NaLiMg2Pd2H6 (P-3m1)

NaLiMg2Pd2H6 was modelled from NaBaPdH3 (P63/mmc) by replacing 50% of the Na by Li in an ordered pattern, then replacing Ba by Mg.

Method
The geometry is from PBE (Quantum ESPRESSO, 60 Ry cutoff) under symmetry constraints. Values from the machine-learned potential PET-OMat-S, r2SCAN (VASP) and revPBE (GPAW) follow a separate relaxation.

Computing times, on virtual CPUs of a shared server
Method | k-points | One run
PBE (Quantum ESPRESSO) | 6×6×5 | 2 min on 2 CPUs
revPBE (GPAW) | 6×6×5 | not given
r2SCAN (VASP) | 6×6×5 | not given
HSE06 (VASP) | 4×4×3 | not given
PET-OMat-S | n/a | under 1 s on 1 CPU
One run is the wall time to compute the 12-atom cell from scratch, at fixed geometry with those k-points, plus any analysis of its bands, orbitals and charges, which differs between methods.

The cell's proportions changed by 27% as it relaxed. A machine-learned potential finds that this structure, once disturbed, distorts and gains at least 47 meV per atom. The density of states is a broadened average over interpolated bands, and can be 20% or more from the value at the Fermi level itself.

Structure
The crystal is trigonal (P-3m1). Its primitive cell in extended XYZ format, in Å:
12
Lattice="5.0135 0 0 -2.5067 4.3418 0 0 0 6.5142" pbc="T T T"
H 1.08 0.624 4.692
H 2.507 3.094 4.692
H 3.933 0.624 4.692
H -1.426 3.718 1.823
H 0 1.247 1.823
H 1.426 3.718 1.823
Li 0 0 3.257
Na 0 0 0
Pd 2.507 1.447 4.756
Pd 0 2.895 1.759
Mg 0 2.895 4.492
Mg 2.507 1.447 2.022

Stability
At 0 K, PET-OMat-S finds it unstable, with imaginary vibration at the zone centre (down to 554i cm⁻¹).

Properties
Property | Method and value
Formation energy (eV/atom) | PBE gives −0.166, PET-OMat-S gives −0.207, r2SCAN gives −0.213, revPBE gives −0.115
Volume per atom (Å³) | PBE gives 11.82, PET-OMat-S gives 12.09, r2SCAN gives 11.42, revPBE gives 12.31
Density of states within 0.4 eV of E_F (states/eV per atom) | PBE gives 0.13, r2SCAN gives 0.10, revPBE gives 0.13

It has no band gap in PBE.